Computed properties of WTi3S7Se (P3m1)

WTi3S7Se was built from WMo3S7Se (P3m1; itself made from MoS2 by substitution) by replacing Mo by Ti.

How was it computed?
The geometry is from PBE+D3(BJ) (420 eV cutoff) under symmetry constraints.

Computing times, on virtual CPUs of a shared Intel Xeon (Granite Rapids) server
Method | k-points | One run
PBE+D3(BJ) | 12×12×2 | 2.9 min on 1 CPU
One run is the wall time to compute the 12-atom cell from scratch, at fixed geometry with those k-points, plus any analysis of its bands, orbitals and charges, which differs between methods.

The density of states is a broadened average over interpolated bands, and can be 20% or more from the value at the Fermi level itself. The formation energy's elemental references include the S8 molecule.

Where are the atoms?
data_WTi3S7Se
_symmetry_space_group_name_H-M 'P3m1'
_symmetry_Int_Tables_number 156
_cell_length_a 3.274
_cell_length_b 3.274
_cell_length_c 23.827
_cell_angle_alpha 90
_cell_angle_beta 90
_cell_angle_gamma 120
loop_
_atom_site_label
_atom_site_fract_x
_atom_site_fract_y
_atom_site_fract_z
S1 0.3333 0.6667 0.3088
S2 0 0 0.1873
S3 0 0 0.0587
S4 0.3333 0.6667 0.8116
S5 0 0 0.692
S6 0.3333 0.6667 0.9383
S7 0 0 0.5653
Se1 0.3333 0.6667 0.4418
Ti1 0 0 0.37
Ti2 0.3333 0.6667 0.6287
Ti3 0 0 0.8747
W1 0.3333 0.6667 0.123

What does the calculation predict?
Property | PBE+D3(BJ)
Formation energy (eV/atom) | −1.149
Volume per atom (Å³) | 18.43
Density of states within 0.4 eV of E_F (states/eV per atom) | 0.31

It has no band gap in PBE+D3(BJ), and the states at the Fermi level are mainly Ti d and S p. The tight-binding model GFN1-xTB disagrees on the density of states within 0.4 eV of E_F, giving 0.61 states/eV per atom.